Monoclinic ZnAl6SiN8 from first principles

The starting structure is that of GaAl3N4 (Pm), with Ga replaced by equal parts of Zn and Si in one ordered arrangement.

Method
Our DFT code relaxed the cell in PBE, with our DFT code's soft PAW datasets, plane waves to 420 eV, Gaussian smearing of 0.02 eV. That geometry also served for the hybrid HSE06@PBE (GPAW). A copy was also relaxed with the machine-learned potential PET-OMat-S.

The HSE06@PBE k-mesh misses a band edge, which was reached by a step of 0.24 eV along the PBE bands.

Structure
The crystal is monoclinic (Pm). Its primitive cell in POSCAR format:
ZnAl6SiN8
1.0
-0.0059 5.0235 0
0 0 -6.2964
-5.3855 0 0
N Al Si Zn
8 6 1 1
Direct
0.0911 0 0.6687
0.1201 0.2529 0.1681
0.6215 0.279 0.8337
0.6251 0 0.3012
0.1452 0.5 0.6677
0.1201 0.7471 0.1681
0.6215 0.721 0.8337
0.618 0.5 0.3577
0.4995 0.2512 0.1667
0.001 0.2499 0.8336
0.9975 0 0.3316
0.4995 0.7488 0.1667
0.001 0.7501 0.8336
0.0057 0.5 0.3354
0.5026 0.5 0.6724
0.4979 0 0.6609

Stability
At 0 K, PBE finds no imaginary vibration at the zone centre.

Properties
Property | Method and value
Band gap (eV) | PBE gives 3.37, HSE06@PBE gives 4.84
Formation energy (eV/atom) | PBE gives −1.203, PET-OMat-S gives −1.294
Volume per atom (Å³) | PBE gives 10.65, PET-OMat-S gives 10.63
Mean static permittivity | PBE gives 9.2
Bulk modulus (GPa) | PBE gives 192, PET-OMat-S gives 189
Harmonic-mean electron mass (m_e) | PBE gives 0.298

In PBE the gap is indirect; the valence edge is mainly N p.

Computing times, on virtual CPUs of a shared Intel Xeon (Granite Rapids) server
Method | k-points | One run
PBE (our DFT code) | 5×4×5 | 88 s on 1 CPU
r2SCAN (our DFT code) | 5×4×5 | 53 s on 1 CPU
HSE06@PBE (GPAW) | 3×2×3 | not given
PET-OMat-S | n/a | under 1 s on 1 CPU
One run is the wall time to compute the 16-atom cell from scratch, at fixed geometry with those k-points, plus any analysis of its bands, orbitals and charges, which differs between methods.